Relaxed structures: TaAs2PO10

In TaAs2PO10 at 8 GPa, every As atom was replaced by Sb or Bi. Each began in the structure of TaAs2PO10, and the atoms and the lattice relaxed at 8 GPa within its symmetry.

TaSb2PO10 (Fmmm), at 8 GPa, relaxed in r2SCAN (VASP):
{"group": "Fmmm", "cell": {"a": 6.764, "b": 7.353, "c": 12.091}, "sites": [["O", "8f", 0.25, 0.25, 0.25], ["O", "8h", 0, 0.2426, 0.5], ["O", "8i", 0, 0, 0.1743], ["O", "16n", 0.1856, 0, 0.4098], ["P", "4b", 0, 0, 0.5], ["Sb", "8d", 0.25, 0, 0.25], ["Ta", "4a", 0, 0, 0]]}

TaSb2PO10 (Fmmm), at 8 GPa, relaxed in PBEsol (VASP):
{"group": "Fmmm", "cell": {"a": 6.757, "b": 7.374, "c": 12.145}, "sites": [["O", "8f", 0.25, 0.25, 0.25], ["O", "8h", 0, 0.2425, 0.5], ["O", "8i", 0, 0, 0.173], ["O", "16n", 0.1879, 0, 0.4104], ["P", "4b", 0, 0, 0.5], ["Sb", "8d", 0.25, 0, 0.25], ["Ta", "4a", 0, 0, 0]]}

TaSb2PO10 (Fmmm), at 8 GPa, relaxed in LDA (SIESTA):
{"group": "Fmmm", "cell": {"a": 6.709, "b": 7.363, "c": 12.195}, "sites": [["O", "8f", 0.25, 0.25, 0.25], ["O", "8h", 0, 0.2437, 0], ["O", "8i", 0, 0, 0.3294], ["O", "16n", 0.1898, 0, 0.0885], ["P", "4a", 0, 0, 0], ["Sb", "8d", 0.25, 0, 0.25], ["Ta", "4b", 0, 0, 0.5]]}

TaBi2PO10 (Fmmm), at 8 GPa, relaxed in r2SCAN (VASP):
{"group": "Fmmm", "cell": {"a": 6.876, "b": 7.618, "c": 12.57}, "sites": [["Bi", "8d", 0.25, 0, 0.25], ["O", "8f", 0.25, 0.25, 0.25], ["O", "8h", 0, 0.2492, 0.5], ["O", "8i", 0, 0, 0.1645], ["O", "16n", 0.1815, 0, 0.4137], ["P", "4b", 0, 0, 0.5], ["Ta", "4a", 0, 0, 0]]}

TaBi2PO10 (Fmmm), at 8 GPa, relaxed in PBEsol (VASP):
{"group": "Fmmm", "cell": {"a": 6.848, "b": 7.628, "c": 12.644}, "sites": [["Bi", "8d", 0.25, 0, 0.25], ["O", "8f", 0.25, 0.25, 0.25], ["O", "8h", 0, 0.2483, 0], ["O", "8i", 0, 0, 0.3369], ["O", "16n", 0.1841, 0, 0.0856], ["P", "4a", 0, 0, 0], ["Ta", "4b", 0, 0, 0.5]]}

TaBi2PO10 (Fmmm), at 8 GPa, relaxed in LDA (SIESTA):
{"group": "Fmmm", "cell": {"a": 6.783, "b": 7.68, "c": 12.787}, "sites": [["Bi", "8d", 0.25, 0, 0.25], ["O", "8f", 0.25, 0.25, 0.25], ["O", "8h", 0, 0.2495, 0.5], ["O", "8i", 0, 0, 0.3412], ["O", "16n", 0.1852, 0, 0.0838], ["P", "4a", 0, 0, 0], ["Ta", "4b", 0, 0, 0.5]]}
